Relaxed structures: SiIn

Hydrostatic pressure was applied to SiIn. The atoms and the lattice relaxed at each pressure.

SiIn (I-4m2), at 0.5 GPa, relaxed in PBEsol (VASP):
{"group": "I-4m2", "cell": {"a": 5.307, "c": 2.908}, "sites": [["In", "2a", 0, 0, 0], ["Si", "2c", 0, 0.5, 0.25]]}

SiIn (I-4m2), at 1 GPa, relaxed in PBEsol (VASP):
{"group": "I-4m2", "cell": {"a": 5.296, "c": 2.9}, "sites": [["In", "2a", 0, 0, 0], ["Si", "2c", 0, 0.5, 0.25]]}

SiIn (I-4m2), at 1.5 GPa, relaxed in PBEsol (VASP):
{"group": "I-4m2", "cell": {"a": 5.285, "c": 2.893}, "sites": [["In", "2a", 0, 0, 0], ["Si", "2c", 0, 0.5, 0.25]]}

SiIn (I-4m2), at 2 GPa, relaxed in PBEsol (VASP):
{"group": "I-4m2", "cell": {"a": 5.275, "c": 2.886}, "sites": [["In", "2a", 0, 0, 0], ["Si", "2c", 0, 0.5, 0.25]]}
